Relaxed structures: HfIrSi2

Films of HfIrSi2 were cut with (010), (100) or (110) faces. Each has the bulk's composition, and bare surfaces. Indices refer to the conventional cell of the ordered crystal (Pmn21). The in-plane lattice was held at the bulk's, and all atoms relaxed.

The (010) surface of HfIrSi2 (Pmn21), 11.5 Å film, relaxed in PBE (VASP):
16
Lattice="5.2805 0 0 0 4.0389 0 0 0 23.4866" pbc="T T F"
Si 4.955 0 6.733
Hf 2.356 0 7.139
Si 0.728 2.019 7.832
Ir 3.708 2.019 8.373
Ir 0.39 0 9.458
Si 3.175 0 9.749
Si 1.587 2.019 10.257
Hf 4.223 2.019 11.327
Hf 1.583 0 12.16
Si 4.227 0 13.229
Si 0.535 2.019 13.737
Ir 3.031 2.019 14.028
Ir 1.068 0 15.114
Si 3.368 0 15.654
Hf 4.996 2.019 16.348
Si 2.315 2.019 16.754

The (100) surface of HfIrSi2 (Pmn21), 12.1 Å film, relaxed in PBE (VASP):
24
Lattice="5.7733 0 0 0 5.2805 0 0 0 23.0973" pbc="T T F"
Si 1.312 4.566 6.286
Si 3.762 3.259 6.378
Ir 3.42 0.56 6.729
Hf 0.441 1.953 6.78
Ir 2.244 3.45 8.387
Hf 5.216 4.607 8.523
Si 1.992 0.67 8.577
Si 4.261 1.969 8.568
Hf 0.49 1.908 10.497
Si 3.742 3.443 10.508
Si 1.354 4.535 10.529
Ir 3.464 0.763 10.601
Ir 2.309 3.403 12.496
Si 2.031 0.803 12.59
Si 4.419 1.895 12.569
Hf 5.283 4.548 12.601
Si 3.781 3.31 14.52
Si 1.512 4.609 14.529
Hf 0.557 1.967 14.574
Ir 3.53 0.81 14.71
Hf 5.332 4.593 16.318
Ir 2.354 3.201 16.368
Si 2.011 0.618 16.72
Si 4.461 1.926 16.811

The (110) surface of HfIrSi2 (Pmn21), 9.9 Å film, relaxed in PBE (VASP):
24
Lattice="5.2805 0 0 0 7.0458 0 0 0 22.2464" pbc="T T F"
Si 0.824 6.598 6.307
Ir 3.39 6.524 6.886
Si 4.787 1.485 7.043
Si 1.977 4.557 7.604
Hf 2.114 1.869 7.658
Hf 4.557 3.945 8.447
Ir 0.717 6.378 8.823
Si 3.442 6.474 9.176
Si 0.344 1.668 9.622
Ir 3.287 1.689 10.235
Hf 1.798 4.183 10.491
Si 1.805 6.84 11.04
Si 4.445 3.579 11.206
Hf 4.438 6.236 11.755
Ir 0.647 1.684 12.011
Si 2.984 1.705 12.625
Si 0.802 3.945 13.07
Ir 3.357 4.041 13.424
Hf 1.917 6.474 13.799
Hf 4.755 1.504 14.589
Si 4.617 5.861 14.642
Si 2.147 1.888 15.204
Ir 0.75 3.895 15.36
Si 3.464 3.821 15.939
